Ta3Mn8Al (P3m1)

The starting structure is Materials Project mp-1218087.

Method
VASP relaxed the atoms and the lattice in PBE, with PBE PAW potentials (Al, Mn_pv, Ta_pv), a 520 eV cutoff, Gaussian smearing of 0.1 eV and 7×7×2 k-points along the computed cell's own vectors. The spins are collinear and spin–orbit coupling is left out, so no moment has an orbital part. An atom's moment is the part within a sphere round it, so the atoms' moments needn't add up to the cell's. In a test, such moments on V to Ni lay typically 0.2 to 0.4 μB from measured ordered moments. In a test, a search of spin orders like the one below ended with antiparallel spins for three in four known antiferromagnets, and with parallel ones for seven in eight ferromagnets.

Computing times, on virtual CPUs of a shared server
Method | k-points | Work | Runs | Total CPU time
PBE (VASP) | 7×7×2 | 1 cell of 24 atoms, relaxed | 9 | 28 h
A total includes any relaxation, mostly from another method's geometry, and further runs for band edges, spin states, other properties or references, whose cells and meshes can differ.

The PBE formation energy is against the pure elements, each relaxed by the same method, and has no fitted corrections. In a test on known compounds, such values lay typically 0.05 eV per atom from measured enthalpies, and over 0.18 in one case of ten. It doesn't show whether the crystal is stable against other compounds.

Structure
The crystal is trigonal (P3m1). Its 24-atom cell in POSCAR format:
Ta3Mn8Al
1.0
4.7605 0 0
-2.3802 4.1227 0
0 0 15.7165
Al Mn Ta
2 16 6
Direct
0 0 0.2194
0 0 0.7194
0.6667 0.3333 0.249
0.6667 0.3333 0.4962
0.4952 0.5048 0.1258
0.4952 0.9904 0.1258
0.0096 0.5048 0.1258
0.8403 0.1597 0.3743
0.8403 0.6807 0.3743
0.3193 0.1597 0.3743
0.6667 0.3333 0.749
0.6667 0.3333 0.9962
0.4952 0.5048 0.6258
0.4952 0.9904 0.6258
0.0096 0.5048 0.6258
0.8403 0.1597 0.8743
0.8403 0.6807 0.8743
0.3193 0.1597 0.8743
0.3333 0.6667 0.2794
0.3333 0.6667 0.4676
0 0 0.0379
0.3333 0.6667 0.7794
0.3333 0.6667 0.9676
0 0 0.5379

Spin moments in μB, in the same order of atoms:
PBE: 0.00 0.00 0.46 1.03 −0.09 −0.09 −0.09 −0.04 −0.04 −0.04 −0.46 −1.03 0.09 0.09 0.09 0.04 0.04 0.04 −0.03 −0.02 0.01 0.03 0.02 −0.01

Results
Net spin moment of the 24-atom cell: PBE gives 0.00 μB
Formation energy: PBE gives −0.234 eV/atom
Volume: PBE gives 12.85 Å³ per atom

In PBE the state given has antiparallel spins that cancel, and no gap or one of under 0.1 eV. Its spins started with sizes of 4 μB on some of the Mn. The cell was doubled to hold this order. The crystal was first relaxed from a start with parallel spins, and two other patterns of signs were then tried at that geometry. The lower lay 3 meV per atom of Mn below the first state, so it was relaxed in its turn and is the one given. The first had no atom with a moment of 0.1 μB or more, with a net moment of 0.00 μB for this cell. So small a difference leaves the true order open. The relaxation kept the symmetry of the atoms and their starting spins. Any distortions of under 0.02 Å were then averaged out.